Computed properties of MgV2ZrO6 (R3)

The starting structure is a calculated one from the Alexandria database (agm004953246).

r2SCAN: meta-GGA DFT (VASP), gave the structure
PBEsol: plane-wave DFT (VASP), relaxed for itself
WC: plane-wave DFT with the Wu-Cohen GGA (GPAW), relaxed for itself

Computing times, on virtual CPUs of a shared Intel Xeon server
Method | k-points | One run
r2SCAN (VASP) | 6×6×6 | not given
r2SCAN (GPAW) | 6×6×6 | 6 min on 8 CPUs
PBEsol (VASP) | 6×6×6 | not given
WC (GPAW) | 6×6×6 | 1.7 min on 8 CPUs
mBJ (VASP) | 6×6×6 | not given
TASK (VASP) | 6×6×6 | not given
HSE12 (VASP) | 3×3×3 | not given
HSE06 (VASP) | 3×3×3 | not given
One run is the wall time to compute the 10-atom cell from scratch, at fixed geometry with those k-points, plus any analysis of its bands, orbitals and charges, which differs between methods.

The spins were started parallel.

Formation energy (eV/atom): r2SCAN gives −3.027, PBEsol gives −2.742, WC gives −2.702
Spin moment per atom (μB): r2SCAN gives 0.40, PBEsol gives 0.40, WC gives 0.40
Volume per atom (Å³): r2SCAN gives 10.75, PBEsol gives 10.52, WC gives 10.57

It has no band gap in r2SCAN.

In r2SCAN an antiparallel order lies 4 meV per V atom lower and has a gap of 0.75 eV.

data_MgV2ZrO6
_symmetry_space_group_name_H-M 'R3'
_symmetry_Int_Tables_number 146
_cell_length_a 5.173
_cell_length_b 5.173
_cell_length_c 13.919
_cell_angle_alpha 90
_cell_angle_beta 90
_cell_angle_gamma 120
loop_
_atom_site_label
_atom_site_fract_x
_atom_site_fract_y
_atom_site_fract_z
O1 0.3104 0.0211 0.11
O2 0.3156 0.3574 0.276
Mg1 0 0 0.001
V1 0 0 0.2101
V2 0 0 0.7064
Zr1 0 0 0.4976

Mg has 6 O at 2.05 to 2.17 Å; Zr has 6 O at 2.04 to 2.20 Å; V has 6 O at 1.98 to 2.09 Å.